Computed properties of In2GaAlSbAs3 (Cm)

In2GaAlSbAs3 was derived from In2GaAlSb4 (Cm; itself made from InGaSb2 by substitution) by replacing 75% of the Sb by As in an ordered pattern.

We optimised the atoms and lattice with plane-wave PBEsol in Quantum ESPRESSO, keeping the symmetry. For comparison we relaxed it with the machine-learned potential PET-OMAD-S and PBE (VASP).

Computing times, on virtual CPUs of a shared server
Method | k-points | One run
PBEsol (Quantum ESPRESSO) | 6×6×3 | 7.9 min on 8 CPUs
PBE (VASP) | 6×6×3 | not given
r2SCAN (GPAW) | 6×6×3 | not given
HSE03 (VASP) | 3×3×2 | not given
PET-OMAD-S | n/a | under 1 s on 1 CPU
One run is the wall time to compute the 8-atom cell from scratch, at fixed geometry with those k-points, plus any analysis of its bands, orbitals and charges, which differs between methods.

The crystal is monoclinic (Cm). Its primitive cell in POSCAR format:
In2GaAlSbAs3
1.0
7.0505 -2.115 0.0049
7.0505 2.115 0.0049
-1.2843 0 7.219
Al Ga In Sb As
1 1 2 1 3
Direct
0.4983 0.4983 0.5006
0.0093 0.0093 0.0031
0.2426 0.2426 0.7323
0.7473 0.7473 0.2625
0.8207 0.8207 0.9408
0.0531 0.0531 0.6804
0.321 0.321 0.4392
0.5577 0.5577 0.1911

Al has 4 As at 2.46 to 2.55 Å; Ga has 3 As at 2.55 and 1 Sb at 2.62 Å.

Property | Method and value
Formation energy (eV/atom) | PBEsol gives −0.182, PET-OMAD-S gives −0.188, PBE gives −0.224
Volume per atom (Å³) | PBEsol gives 26.92, PET-OMAD-S gives 26.95, PBE gives 28.18
Bulk modulus (GPa) | PET-OMAD-S gives 53

It has no band gap in PBEsol.

At 0 K, PET-OMAD-S finds no imaginary vibration in a supercell of 64 atoms. Its PBEsol energy of mixing from In2GaAlSb4 and In2GaAlAs4 in the Cm structure is +31 meV/atom.